Relaxed structures: InSnSe3

Films of InSnSe3 with (001) faces were cut to different thicknesses. Each has the bulk's composition, and bare surfaces. Indices refer to the conventional cell of the ordered crystal (P-1). The in-plane lattice was held at the bulk's, and all atoms relaxed.

The (001) surface of InSnSe3 (P-1), 7.2 Å film, relaxed in PBEsol:
10
Lattice="6.0341 -0.0012 0 -2.8892 6.3036 0 0 0 19.2475" pbc="T T F"
Sn 1.467 2.97 6.668
Se 4.119 2.71 6.923
Se 1.257 0.719 8.168
In 4.664 0.861 8.554
Se 0.77 4.711 8.858
Se 2.459 4.009 10.389
In 1.455 1.556 10.694
Se 4.861 1.698 11.08
Se -0.89 6.01 12.325
Sn 1.762 5.75 12.58

The (001) surface of InSnSe3 (P-1), 14.4 Å film, relaxed in PBEsol:
20
Lattice="6.0341 -0.0012 0 -2.8892 6.3036 0 0 0 26.4553" pbc="T T F"
Se 4.678 1.632 6.365
Sn 2 1.864 6.711
Se 1.126 4.159 8
In 5.105 0.194 8.471
Se 1.655 0.429 9
Se 4.413 2.207 10.174
In 1.009 2.738 10.269
Se 2.032 4.966 11.481
Sn 4.051 1.002 12.531
Se 1.447 1.479 12.692
Se -1.278 3.357 13.763
Sn 2.152 3.833 13.924
Se 1.281 6.172 14.975
In -0.84 2.098 16.186
Se 1.79 2.628 16.281
Se -1.486 4.407 17.455
In 1.099 4.641 17.984
Se 5.077 0.676 18.455
Sn 4.204 2.971 19.744
Se 1.525 3.203 20.09

The (001) surface of InSnSe3 (P-1), 21.6 Å film, relaxed in PBEsol:
30
Lattice="6.0341 -0.0012 0 -2.8892 6.3036 0 0 0 33.6631" pbc="T T F"
Se 4.64 1.748 6.322
Sn 1.96 2 6.68
Se 1.117 4.265 8.018
In 5.069 0.322 8.437
Se 1.628 0.536 8.948
Se 4.401 2.316 10.165
In 1.004 2.809 10.277
Se 1.982 5.061 11.462
Sn 4.093 1.114 12.522
Se 1.454 1.523 12.684
Se -1.318 3.504 13.732
Sn 2.079 3.891 13.893
Se 1.392 6.247 15.108
In -0.923 2.326 16.129
Se 1.739 2.622 16.265
Se -1.485 4.632 17.398
In 1.177 4.928 17.534
Se 4.895 1.006 18.555
Sn 4.209 3.362 19.77
Se 1.571 3.75 19.931
Se -1.2 5.731 20.98
Sn 2.195 6.139 21.141
Se 4.306 2.192 22.201
In -0.75 4.445 23.386
Se 1.886 4.937 23.498
Se 1.515 0.415 24.715
In 4.108 0.627 25.226
Se -0.864 2.99 25.645
Sn -1.706 5.254 26.983
Se 1.647 5.504 27.341
